Relaxed structures: Ba6SrCa2Zn3

Biaxial strain was applied to Ba6SrCa2Zn3 in the (001) plane. Positive strain is tensile. Indices refer to the conventional cell of the ordered crystal (Cmm2). On the tetragonal axes of the simpler crystal in which Ca and Sr aren't told apart, (001) is of the type {001}. The atoms and the rest of the lattice relaxed, so that the only stress is the imposed one.

Ba6SrCa2Zn3 (Cmm2), relaxed in PBEsol:
{"group": "Cmm2", "cell": {"a": 5.605, "b": 16.822, "c": 10.257}, "sites": [["Ba", "2a", 0, 0, 0.9979], ["Ba", "2b", 0, 0.5, 0.3389], ["Ba", "4e", 0, 0.1682, 0.3445], ["Ba", "4e", 0, 0.3331, 0.0001], ["Ca", "4e", 0, 0.332, 0.6517], ["Sr", "2a", 0, 0, 0.6449], ["Zn", "2b", 0, 0.5, 0.8057], ["Zn", "4e", 0, 0.169, 0.8026]]}

Ba6SrCa2Zn3 (Cmm2), relaxed in r2SCAN+rVV10:
{"group": "Cmm2", "cell": {"a": 5.632, "b": 16.952, "c": 10.801}, "sites": [["Ba", "2a", 0, 0, 0.9923], ["Ba", "2b", 0, 0.5, 0.3406], ["Ba", "4e", 0, 0.1684, 0.3473], ["Ba", "4e", 0, 0.3329, 0.995], ["Ca", "4e", 0, 0.3316, 0.6562], ["Sr", "2a", 0, 0, 0.6487], ["Zn", "2b", 0, 0.5, 0.8039], ["Zn", "4e", 0, 0.169, 0.8013]]}

Ba6SrCa2Zn3 (Cmm2), relaxed in HSE06:
{"group": "Cmm2", "cell": {"a": 5.79, "b": 17.41, "c": 10.946}, "sites": [["Ba", "2a", 0, 0, 0.995], ["Ba", "2b", 0, 0.5, 0.3426], ["Ba", "4e", 0, 0.168, 0.3471], ["Ba", "4e", 0, 0.333, 0.9958], ["Ca", "4e", 0, 0.3316, 0.6521], ["Sr", "2a", 0, 0, 0.6465], ["Zn", "2b", 0, 0.5, 0.805], ["Zn", "4e", 0, 0.1687, 0.803]]}

Ba6SrCa2Zn3 (Cmm2), -1.5% biaxial strain in the (001) plane, relaxed in r2SCAN:
{"group": "Cmm2", "cell": {"a": 5.601, "b": 16.844, "c": 11.017}, "sites": [["Ba", "2a", 0, 0, 0.991], ["Ba", "2b", 0, 0.5, 0.3403], ["Ba", "4e", 0, 0.1682, 0.3472], ["Ba", "4e", 0, 0.333, 0.9942], ["Ca", "4e", 0, 0.3314, 0.6569], ["Sr", "2a", 0, 0, 0.6487], ["Zn", "2b", 0, 0.5, 0.8042], ["Zn", "4e", 0, 0.169, 0.8022]]}

Ba6SrCa2Zn3 (Cmm2), -1.5% biaxial strain in the (001) plane, relaxed in PBEsol:
{"group": "Cmm2", "cell": {"a": 5.521, "b": 16.57, "c": 10.37}, "sites": [["Ba", "2a", 0, 0, 0.9968], ["Ba", "2b", 0, 0.5, 0.3378], ["Ba", "4e", 0, 0.1682, 0.3437], ["Ba", "4e", 0, 0.3331, 0.0003], ["Ca", "4e", 0, 0.3319, 0.6521], ["Sr", "2a", 0, 0, 0.6445], ["Zn", "2b", 0, 0.5, 0.8062], ["Zn", "4e", 0, 0.1691, 0.8037]]}

Ba6SrCa2Zn3 (Cmm2), -1.5% biaxial strain in the (001) plane, relaxed in r2SCAN+rVV10:
{"group": "Cmm2", "cell": {"a": 5.547, "b": 16.699, "c": 10.912}, "sites": [["Ba", "2a", 0, 0, 0.9918], ["Ba", "2b", 0, 0.5, 0.3396], ["Ba", "4e", 0, 0.1683, 0.3466], ["Ba", "4e", 0, 0.3329, 0.9955], ["Ca", "4e", 0, 0.3316, 0.6562], ["Sr", "2a", 0, 0, 0.6481], ["Zn", "2b", 0, 0.5, 0.8043], ["Zn", "4e", 0, 0.1691, 0.8023]]}

Ba6SrCa2Zn3 (Cmm2), -1.5% biaxial strain in the (001) plane, relaxed in HSE06:
{"group": "Cmm2", "cell": {"a": 5.703, "b": 17.149, "c": 11.033}, "sites": [["Ba", "2a", 0, 0, 0.9945], ["Ba", "2b", 0, 0.5, 0.3416], ["Ba", "4e", 0, 0.168, 0.3461], ["Ba", "4e", 0, 0.333, 0.9962], ["Ca", "4e", 0, 0.3315, 0.6526], ["Sr", "2a", 0, 0, 0.6462], ["Zn", "2b", 0, 0.5, 0.8052], ["Zn", "4e", 0, 0.1686, 0.8038]]}

Ba6SrCa2Zn3 (Cmm2), +1.5% biaxial strain in the (001) plane, relaxed in r2SCAN:
{"group": "Cmm2", "cell": {"a": 5.772, "b": 17.357, "c": 10.819}, "sites": [["Ba", "2a", 0, 0, 0.9923], ["Ba", "2b", 0, 0.5, 0.3427], ["Ba", "4e", 0, 0.1683, 0.3488], ["Ba", "4e", 0, 0.333, 0.9934], ["Ca", "4e", 0, 0.3315, 0.6562], ["Sr", "2a", 0, 0, 0.6498], ["Zn", "2b", 0, 0.5, 0.8034], ["Zn", "4e", 0, 0.1692, 0.8]]}

Ba6SrCa2Zn3 (Cmm2), +1.5% biaxial strain in the (001) plane, relaxed in PBEsol:
{"group": "Cmm2", "cell": {"a": 5.689, "b": 17.074, "c": 10.147}, "sites": [["Ba", "2a", 0, 0, 0.9993], ["Ba", "2b", 0, 0.5, 0.3401], ["Ba", "4e", 0, 0.1683, 0.3454], ["Ba", "4e", 0, 0.3331, 0.0002], ["Ca", "4e", 0, 0.3321, 0.6509], ["Sr", "2a", 0, 0, 0.6449], ["Zn", "2b", 0, 0.5, 0.8051], ["Zn", "4e", 0, 0.169, 0.8013]]}

Ba6SrCa2Zn3 (Cmm2), +1.5% biaxial strain in the (001) plane, relaxed in r2SCAN+rVV10:
{"group": "Cmm2", "cell": {"a": 5.716, "b": 17.207, "c": 10.675}, "sites": [["Ba", "2a", 0, 0, 0.9932], ["Ba", "2b", 0, 0.5, 0.3418], ["Ba", "4e", 0, 0.1685, 0.3482], ["Ba", "4e", 0, 0.3329, 0.9948], ["Ca", "4e", 0, 0.3317, 0.6557], ["Sr", "2a", 0, 0, 0.6491], ["Zn", "2b", 0, 0.5, 0.8034], ["Zn", "4e", 0, 0.169, 0.8]]}

Ba6SrCa2Zn3 (Cmm2), +1.5% biaxial strain in the (001) plane, relaxed in HSE06:
{"group": "Cmm2", "cell": {"a": 5.877, "b": 17.671, "c": 10.845}, "sites": [["Ba", "2a", 0, 0, 0.9962], ["Ba", "2b", 0, 0.5, 0.3436], ["Ba", "4e", 0, 0.1681, 0.3481], ["Ba", "4e", 0, 0.333, 0.9958], ["Ca", "4e", 0, 0.3317, 0.6514], ["Sr", "2a", 0, 0, 0.6467], ["Zn", "2b", 0, 0.5, 0.8045], ["Zn", "4e", 0, 0.1688, 0.8017]]}

Ba6SrCa2Zn3 (Cmm2), +3% biaxial strain in the (001) plane, relaxed in r2SCAN:
{"group": "Cmm2", "cell": {"a": 5.857, "b": 17.613, "c": 10.693}, "sites": [["Ba", "2a", 0, 0, 0.9938], ["Ba", "2b", 0, 0.5, 0.344], ["Ba", "4e", 0, 0.1685, 0.35], ["Ba", "4e", 0, 0.333, 0.9935], ["Ca", "4e", 0, 0.3316, 0.6553], ["Sr", "2a", 0, 0, 0.6499], ["Zn", "2b", 0, 0.5, 0.8028], ["Zn", "4e", 0, 0.1693, 0.7984]]}

Ba6SrCa2Zn3 (Cmm2), +3% biaxial strain in the (001) plane, relaxed in PBEsol:
{"group": "Cmm2", "cell": {"a": 5.773, "b": 17.327, "c": 10.036}, "sites": [["Ba", "2a", 0, 0, 0.001], ["Ba", "2b", 0, 0.5, 0.3414], ["Ba", "4e", 0, 0.1684, 0.3466], ["Ba", "4e", 0, 0.3331, 0.0007], ["Ca", "4e", 0, 0.3323, 0.6498], ["Sr", "2a", 0, 0, 0.6446], ["Zn", "2b", 0, 0.5, 0.8043], ["Zn", "4e", 0, 0.1691, 0.7998]]}

Ba6SrCa2Zn3 (Cmm2), +3% biaxial strain in the (001) plane, relaxed in r2SCAN+rVV10:
{"group": "Cmm2", "cell": {"a": 5.801, "b": 17.462, "c": 10.535}, "sites": [["Ba", "2a", 0, 0, 0.9947], ["Ba", "2b", 0, 0.5, 0.343], ["Ba", "4e", 0, 0.1686, 0.3494], ["Ba", "4e", 0, 0.333, 0.995], ["Ca", "4e", 0, 0.3318, 0.6549], ["Sr", "2a", 0, 0, 0.6491], ["Zn", "2b", 0, 0.5, 0.8028], ["Zn", "4e", 0, 0.1691, 0.7984]]}

Ba6SrCa2Zn3 (Cmm2), +3% biaxial strain in the (001) plane, relaxed in HSE06:
{"group": "Cmm2", "cell": {"a": 5.964, "b": 17.932, "c": 10.727}, "sites": [["Ba", "2a", 0, 0, 0.9977], ["Ba", "2b", 0, 0.5, 0.3449], ["Ba", "4e", 0, 0.1682, 0.3495], ["Ba", "4e", 0, 0.3331, 0.9962], ["Ca", "4e", 0, 0.3319, 0.6502], ["Sr", "2a", 0, 0, 0.6466], ["Zn", "2b", 0, 0.5, 0.8039], ["Zn", "4e", 0, 0.169, 0.8001]]}

Ba6SrCa2Zn3 (Cmm2), +3% biaxial strain in the (001) plane, other dimensions held, relaxed in r2SCAN:
{"group": "Cmm2", "cell": {"a": 5.857, "b": 17.613, "c": 10.925}, "sites": [["Ba", "2a", 0, 0, 0.9918], ["Ba", "2b", 0, 0.5, 0.3439], ["Ba", "4e", 0, 0.1683, 0.3497], ["Ba", "4e", 0, 0.3331, 0.9916], ["Ca", "4e", 0, 0.3314, 0.6564], ["Sr", "2a", 0, 0, 0.6509], ["Zn", "2b", 0, 0.5, 0.8034], ["Zn", "4e", 0, 0.1692, 0.7997]]}

Ba6SrCa2Zn3 (Cmm2), +3% biaxial strain in the (001) plane, other dimensions held, relaxed in PBEsol:
{"group": "Cmm2", "cell": {"a": 5.773, "b": 17.327, "c": 10.257}, "sites": [["Ba", "2a", 0, 0, 0.9986], ["Ba", "2b", 0, 0.5, 0.3412], ["Ba", "4e", 0, 0.1683, 0.3464], ["Ba", "4e", 0, 0.3331, 0.9985], ["Ca", "4e", 0, 0.3321, 0.6513], ["Sr", "2a", 0, 0, 0.646], ["Zn", "2b", 0, 0.5, 0.805], ["Zn", "4e", 0, 0.1691, 0.8009]]}

Ba6SrCa2Zn3 (Cmm2), +3% biaxial strain in the (001) plane, other dimensions held, relaxed in r2SCAN+rVV10:
{"group": "Cmm2", "cell": {"a": 5.801, "b": 17.462, "c": 10.801}, "sites": [["Ba", "2a", 0, 0, 0.9925], ["Ba", "2b", 0, 0.5, 0.3431], ["Ba", "4e", 0, 0.1684, 0.3491], ["Ba", "4e", 0, 0.333, 0.993], ["Ca", "4e", 0, 0.3316, 0.656], ["Sr", "2a", 0, 0, 0.6503], ["Zn", "2b", 0, 0.5, 0.8034], ["Zn", "4e", 0, 0.1691, 0.7998]]}

Ba6SrCa2Zn3 (Cmm2), +3% biaxial strain in the (001) plane, other dimensions held, relaxed in HSE06:
{"group": "Cmm2", "cell": {"a": 5.964, "b": 17.932, "c": 10.943}, "sites": [["Ba", "2a", 0, 0, 0.9959], ["Ba", "2b", 0, 0.5, 0.3445], ["Ba", "4e", 0, 0.1681, 0.349], ["Ba", "4e", 0, 0.3332, 0.9943], ["Ca", "4e", 0, 0.3316, 0.6513], ["Sr", "2a", 0, 0, 0.6474], ["Zn", "2b", 0, 0.5, 0.8048], ["Zn", "4e", 0, 0.1689, 0.8015]]}
